Relaxed structures: W2MoGeSi5

One point defect at a time was put into W2MoGeSi5: Si vacancy (next to 3 Ge, 1 Mo, 2 Si and 4 W); Mo-on-W antisite (next to 3 Ge and 7 Si). The perfect cell has 27 atoms. Its lattice was held, and the atoms relaxed.

A neutral Si vacancy (next to 3 Ge, 1 Mo, 2 Si and 4 W) in W2MoGeSi5 (Cm), 27-atom cell, relaxed in r2SCAN (VASP):
26
Lattice="-7.8705 0 0.0019 -3.9335 0 -6.8527 3.9352 -6.8509 -0.001" pbc="T T T"
Si -6.563 -4.558 -6.85
Si -2.628 -2.293 -6.851
Si -1.275 -4.616 -6.838
Si -5.21 -2.235 -6.837
Si -6.555 0 -6.782
Ge -2.567 -4.707 -4.575
Si -5.253 -4.572 -4.57
W -7.829 -4.473 -4.566
W -3.894 -2.378 -4.567
Si -1.318 -2.279 -4.571
Ge -6.502 -2.143 -4.574
W -7.985 0 -4.568
Ge -2.804 0 -4.571
W -3.945 -4.555 -2.263
Si -1.28 -4.618 -2.299
Si 1.309 -4.559 -2.283
Si -2.627 -2.292 -2.282
W -0.01 -2.296 -2.264
Si -5.216 -2.233 -2.298
Si -6.554 0 -2.342
Si -1.321 0 -2.271
W -3.913 0 -2.19
Mo -7.847 0 -0.095
Mo -0.012 -4.553 -0.022
Mo -3.947 -2.298 -0.021
Si -5.256 0 -0.005

A neutral Si vacancy (next to 3 Ge, 1 Mo, 2 Si and 4 W) in W2MoGeSi5 (Cm), 27-atom cell, relaxed in PBEsol (GPAW):
26
Lattice="-7.8868 0 0.0023 -3.9414 0 -6.8314 3.9434 -6.832 -0.0012" pbc="T T T"
Si -9.166 -4.597 -6.819
Si -6.573 -4.544 -6.828
Si -2.63 -2.288 -6.829
Si -5.223 -2.235 -6.82
Si -6.559 0 -6.745
Ge -2.565 -4.708 -4.562
Si -5.266 -4.558 -4.556
W -7.846 -4.46 -4.552
W -3.902 -2.372 -4.553
Si -1.323 -2.274 -4.558
Ge -6.509 -2.124 -4.561
W -8.004 0 -4.554
Ge -2.821 0 -4.559
Si -6.56 0 -2.351
Si -1.284 -4.598 -2.286
Si -6.574 -4.546 -2.273
W -3.953 -4.543 -2.256
Si -2.63 -2.286 -2.274
W -0.009 -2.289 -2.258
Si -5.228 -2.234 -2.285
Si -1.328 0 -2.264
W -3.922 0 -2.184
Mo -7.864 0 -0.093
Mo -0.012 -4.542 -0.02
Mo -3.955 -2.29 -0.019
Si -5.272 0 -0.005

A neutral Mo-on-W antisite (next to 3 Ge and 7 Si) in W2MoGeSi5 (Cm), 27-atom cell, relaxed in r2SCAN (VASP):
27
Lattice="-7.8705 0 0.0019 -3.9335 0 -6.8527 3.9352 -6.8509 -0.001" pbc="T T T"
Si -6.579 -4.568 -6.847
Si -2.644 -2.283 -6.848
Si -6.581 0 -6.848
W -7.864 -4.569 -4.571
Si -5.227 -4.566 -4.569
Ge -2.623 -4.572 -4.572
Si -9.162 -2.285 -4.568
Ge -6.558 -2.279 -4.572
W -3.929 -2.282 -4.572
Ge -10.486 0 -4.571
Mo -7.864 0 -4.571
Si -5.224 0 -4.569
W -3.948 -4.568 -2.267
Si -1.291 -4.568 -2.252
Si 1.291 -4.568 -2.288
Si -5.227 -2.283 -2.251
Si -2.644 -2.283 -2.287
W -0.013 -2.283 -2.268
Si -6.58 0 -2.286
W -3.948 0 -2.268
Si -9.161 0 -2.248
Si -5.224 -4.568 -0.027
Mo -0.013 -4.568 -0.013
Mo -3.948 -2.282 -0.012
Si -1.289 -2.283 -0.028
Si -5.223 0 -0.029
Mo -0.013 0 -0.012

A neutral Mo-on-W antisite (next to 3 Ge and 7 Si) in W2MoGeSi5 (Cm), 27-atom cell, relaxed in PBEsol (GPAW):
27
Lattice="-7.8868 0 0.0023 -3.9414 0 -6.8314 3.9434 -6.832 -0.0012" pbc="T T T"
Si -6.589 -4.555 -6.825
Si -2.645 -2.277 -6.826
Si -6.59 0 -6.824
W -7.881 -4.556 -4.556
Si -5.239 -4.553 -4.556
Ge -2.628 -4.561 -4.56
Si -9.183 -2.279 -4.554
Ge -6.572 -2.271 -4.559
W -3.937 -2.276 -4.558
Ge -10.505 0 -4.558
Mo -7.881 0 -4.556
Si -5.237 0 -4.556
W -3.955 -4.555 -2.26
Si 1.297 -4.555 -2.28
Si -2.647 -2.277 -2.279
W -0.012 -2.277 -2.261
Si -6.592 0 -2.279
W -3.955 0 -2.262
Si -1.297 -4.555 -2.246
Si -5.24 -2.277 -2.245
Si -1.295 0 -2.245
Si -5.238 -4.555 -0.025
Mo -0.013 -4.556 -0.012
Mo -3.956 -2.276 -0.011
Si -1.295 -2.277 -0.026
Si -5.237 0 -0.026
Mo -0.013 0 -0.011
